Relaxed structures: WTiMo2Te8

In WTiMo2Te8, every Te atom was replaced by S or Se. Each began in the structure of WTiMo2Te8, and the atoms and the lattice relaxed within its symmetry.

WTiMo2Se8 (Imm2), relaxed in rev-vdW-DF2 (VASP):
{"group": "Imm2", "cell": {"a": 3.33, "b": 25.757, "c": 5.811}, "sites": [["Mo", "4d", 0, 0.25, 0.3334], ["Se", "4d", 0, 0.066, 0.3318], ["Se", "4d", 0, 0.1854, 0.6662], ["Se", "4d", 0, 0.3145, 0.6662], ["Se", "4d", 0, 0.4367, 0.3327], ["Ti", "2b", 0, 0.5, 0.6827], ["W", "2a", 0, 0, 0.6569]]}
